Relaxed structures: AlGaPAs

Shear strain was applied to AlGaPAs between [001] and [010]. The strain is the decrease of the right angle between them, in hundredths of a radian. Indices refer to the conventional cell of the ordered crystal (Pmc21). Only the atoms relaxed in the strained cells.

AlGaPAs (Pmc21), +1.2% shear strain between [001] and [010], relaxed in PBEsol (VASP):
{"group": "Pm", "cell": {"a": 6.458, "b": 3.923, "c": 6.79, "beta": 90.69}, "sites": [["Al", "1a", 0.493, 0, 0.3397], ["Al", "1a", 0.9928, 0, 0.6593], ["As", "1b", 0.1253, 0.5, 0.8324], ["As", "1b", 0.6254, 0.5, 0.1684], ["Ga", "1b", 0.0053, 0.5, 0.1729], ["Ga", "1b", 0.505, 0.5, 0.8262], ["P", "1a", 0.1247, 0, 0.3352], ["P", "1a", 0.6246, 0, 0.6659]]}

AlGaPAs (Pmc21), +2.4% shear strain between [001] and [010], relaxed in PBEsol (VASP):
{"group": "Pm", "cell": {"a": 6.459, "b": 3.923, "c": 6.79, "beta": 91.38}, "sites": [["Al", "1a", 0.493, 0, 0.3392], ["Al", "1a", 0.9926, 0, 0.6587], ["As", "1b", 0.1253, 0.5, 0.8327], ["As", "1b", 0.6255, 0.5, 0.1689], ["Ga", "1b", 0.0054, 0.5, 0.1724], ["Ga", "1b", 0.5049, 0.5, 0.8258], ["P", "1a", 0.1248, 0, 0.3357], ["P", "1a", 0.6245, 0, 0.6666]]}

AlGaPAs (Pmc21), +3.6% shear strain between [001] and [010], relaxed in PBEsol (VASP):
{"group": "Pm", "cell": {"a": 6.459, "b": 3.923, "c": 6.791, "beta": 92.06}, "sites": [["Al", "1a", 0.4931, 0, 0.3389], ["Al", "1a", 0.9925, 0, 0.658], ["As", "1b", 0.1252, 0.5, 0.8329], ["As", "1b", 0.6256, 0.5, 0.1695], ["Ga", "1b", 0.0054, 0.5, 0.1719], ["Ga", "1b", 0.5048, 0.5, 0.8255], ["P", "1a", 0.1248, 0, 0.3361], ["P", "1a", 0.6245, 0, 0.6673]]}
